Relaxed structures: Hf6InAl

One point defect at a time was put into Hf6InAl: Hf vacancy (next to 8 Hf and 4 In); Al-on-Hf antisite (next to 4 Al and 8 Hf). The perfect cell has 32 atoms. Its lattice was held, and the atoms relaxed.

A neutral Hf vacancy (next to 8 Hf and 4 In) in Hf6InAl (P4/mmm), 32-atom cell, relaxed in r2SCAN:
{"group": "I4/mmm", "cell": {"a": 8.736, "c": 17.456}, "sites": [["Al", "8f", 0.25, 0.25, 0.25], ["Hf", "2b", 0, 0, 0.5], ["Hf", "4c", 0, 0.5, 0], ["Hf", "4d", 0, 0.5, 0.25], ["Hf", "4e", 0, 0, 0.2502], ["Hf", "16n", 0, 0.2486, 0.1274], ["Hf", "16n", 0, 0.2527, 0.3724], ["In", "8h", 0.2467, 0.2467, 0]]}

A neutral Hf vacancy (next to 8 Hf and 4 In) in Hf6InAl (P4/mmm), 32-atom cell, relaxed in PBEsol:
{"group": "I4/mmm", "cell": {"a": 8.654, "c": 17.302}, "sites": [["Al", "8f", 0.25, 0.25, 0.25], ["Hf", "2b", 0, 0, 0.5], ["Hf", "4c", 0, 0.5, 0], ["Hf", "4d", 0, 0.5, 0.25], ["Hf", "4e", 0, 0, 0.2506], ["Hf", "16n", 0, 0.2481, 0.1273], ["Hf", "16n", 0, 0.2528, 0.3726], ["In", "8h", 0.246, 0.246, 0]]}

A neutral Al-on-Hf antisite (next to 4 Al and 8 Hf) in Hf6InAl (P4/mmm), 32-atom cell, relaxed in r2SCAN:
{"group": "I4/mmm", "cell": {"a": 8.736, "c": 17.456}, "sites": [["Al", "2a", 0, 0, 0], ["Al", "8h", 0.2496, 0.2496, 0.5], ["Hf", "2b", 0, 0, 0.5], ["Hf", "4c", 0, 0.5, 0], ["Hf", "4d", 0, 0.5, 0.25], ["Hf", "4e", 0, 0, 0.2521], ["Hf", "16n", 0, 0.2448, 0.1198], ["Hf", "16n", 0, 0.2522, 0.3796], ["In", "8f", 0.25, 0.25, 0.25]]}

A neutral Al-on-Hf antisite (next to 4 Al and 8 Hf) in Hf6InAl (P4/mmm), 32-atom cell, relaxed in PBEsol:
{"group": "I4/mmm", "cell": {"a": 8.654, "c": 17.302}, "sites": [["Al", "2a", 0, 0, 0], ["Al", "8h", 0.2497, 0.2497, 0.5], ["Hf", "2b", 0, 0, 0.5], ["Hf", "4c", 0, 0.5, 0], ["Hf", "4d", 0, 0.5, 0.25], ["Hf", "4e", 0, 0, 0.2522], ["Hf", "16n", 0, 0.2451, 0.1202], ["Hf", "16n", 0, 0.2523, 0.3791], ["In", "8f", 0.25, 0.25, 0.25]]}
